HfTiVSi6 (Cm)

The starting structure is that of TiSi2 (Immm), with 1/3 of the Ti replaced by V and 1/3 of the Ti replaced by Hf in one ordered arrangement.

Method
The geometry is from PBEsol (our DFT code, 420 eV cutoff) under symmetry constraints. Values from the hybrid HSE06 (our DFT code) follow a separate relaxation.

Computing times, on virtual CPUs of a shared AMD EPYC server
Method | k-points | One run
PBEsol (our DFT code) | 8×8×5 | 55 s on 1 CPU
r2SCAN (our DFT code) | 8×8×5 | 99 s on 1 CPU
HSE06 (our DFT code) | 8×8×5 | 79 s on 6 CPUs
PBEsol+DMFT (w2dynamics) | 8×8×6 | not given
One run is the wall time to compute the 9-atom cell from scratch, at fixed geometry with those k-points, plus any analysis of its bands, orbitals and charges, which differs between methods. DMFT's k-points and times are for primitive cells, which can have fewer atoms, and one run covers its bands and all the iterations of its loop.

The resistivity is only the part that phonons cause in a perfect, ordered crystal, by the Boltzmann equation with harmonic phonons and no thermal expansion. In tests, half of 74 compounds measured 1.1 to 2 times r2SCAN's value, or 1.2 to 2.1 times PBEsol's, in part from their defects. A quarter measured more, carbides often several times as much, and a few about a third less than was computed. Spin-orbit coupling is left out, and can matter with Hf: in tests with Ta, W, Re, Ir and Pt, leaving it out put the resistivity 4 to 36% low. The mean over directions is the inverse of the mean conductivity, and is near a polycrystal's value. HSE06 tends to make a metal's bands too wide and its moments too large, so a GGA is often nearer to measurement.

Structure
The crystal is monoclinic (Cm). Its primitive cell in extended XYZ format, in Å:
9
Lattice="2.2622 -4.1595 -0.0319 2.2622 4.1595 -0.0319 -1.3439 0 6.7469" pbc="T T T"
Si 2.259 1.399 0.008
Si 2.259 -1.399 0.008
Si 2.536 -2.761 2.126
Si 2.536 2.761 2.126
Si 0.646 -2.744 4.52
Si 0.646 2.744 4.52
Ti 2.552 0 2.214
V 4.512 0 -0.063
Hf 0.644 0 4.461

Properties
Property | Method and value
Formation energy (eV/atom) | PBEsol gives −0.431, HSE06 gives −0.314
Volume per atom (Å³) | PBEsol gives 14.07, HSE06 gives 14.14
Resistivity from phonons at 300 K (mean over directions), in μΩ cm | PBEsol gives 30.5
Bulk modulus (GPa) | PBEsol gives 153

It has no band gap in PBEsol, and the states at the Fermi level are mainly Si p, V d and Ti d. It has none in HSE06 either. Local-orbital vdW-DF in the program SIESTA disagrees on the formation energy, giving −0.119 eV/atom. N12 in the program VASP disagrees on the formation energy, giving −0.609 eV/atom. Dynamical mean-field theory (PBEsol+DMFT in w2dynamics; U = 3.7 eV and J = 0.57 eV on Ti d; U = 4.9 eV and J = 0.64 eV on V d) describes the paramagnet at 600 K. Such results depend on U and J. The paramagnet is a Fermi liquid. It has a mass enhancement of 1.1 and no large unscreened d moment.

Stability
At 0 K, PBEsol finds no imaginary vibration in a supercell of 162 atoms, though r2SCAN in our DFT code finds an imaginary vibration in a supercell of 162 atoms, which may only come from too few k-points.